Relaxed structures: Ba2ZnMoO6

In Ba2ZnMoO6, every Zn atom was replaced by Fe, Co or Ni. Each began in the structure of Ba2ZnMoO6, and the atoms and the lattice relaxed within its symmetry.

Ba2NiMoO6 (Fm-3m), spin-polarized, not the ground state, relaxed in PBE:
{"group": "Fm-3m", "cell": {"a": 8.104}, "sites": [["Ba", "8c", 0.25, 0.25, 0.25], ["Mo", "4b", 0, 0, 0.5], ["Ni", "4a", 0, 0, 0], ["O", "24e", 0, 0, 0.2604]]}
